Relaxed structures: HgI

Hydrostatic pressure was applied to HgI. The atoms and the lattice relaxed at each pressure.

HgI (I4/mmm), relaxed in rev-vdW-DF2 (Quantum ESPRESSO):
{"group": "I4/mmm", "cell": {"a": 4.936, "c": 11.816}, "sites": [["Hg", "4e", 0, 0, 0.1121], ["I", "4e", 0, 0, 0.3485]]}

HgI (I4/mmm), at 1 GPa, relaxed in r2SCAN+D3(BJ) (VASP):
{"group": "I4/mmm", "cell": {"a": 4.811, "c": 11.748}, "sites": [["Hg", "4e", 0, 0, 0.1116], ["I", "4e", 0, 0, 0.3482]]}

HgI (I4/mmm), at 1 GPa, relaxed in rev-vdW-DF2 (Quantum ESPRESSO):
{"group": "I4/mmm", "cell": {"a": 4.803, "c": 11.793}, "sites": [["Hg", "4e", 0, 0, 0.1121], ["I", "4e", 0, 0, 0.35]]}

HgI (I4/mmm), at 2 GPa, relaxed in r2SCAN+D3(BJ) (VASP):
{"group": "I4/mmm", "cell": {"a": 4.721, "c": 11.726}, "sites": [["Hg", "4e", 0, 0, 0.1116], ["I", "4e", 0, 0, 0.3493]]}

HgI (I4/mmm), at 2 GPa, relaxed in rev-vdW-DF2 (Quantum ESPRESSO):
{"group": "I4/mmm", "cell": {"a": 4.713, "c": 11.771}, "sites": [["Hg", "4e", 0, 0, 0.112], ["I", "4e", 0, 0, 0.351]]}

HgI (I4/mmm), at 3 GPa, relaxed in r2SCAN+D3(BJ) (VASP):
{"group": "I4/mmm", "cell": {"a": 4.651, "c": 11.704}, "sites": [["Hg", "4e", 0, 0, 0.1116], ["I", "4e", 0, 0, 0.3501]]}

HgI (I4/mmm), at 3 GPa, relaxed in rev-vdW-DF2 (Quantum ESPRESSO):
{"group": "I4/mmm", "cell": {"a": 4.643, "c": 11.748}, "sites": [["Hg", "4e", 0, 0, 0.112], ["I", "4e", 0, 0, 0.3518]]}
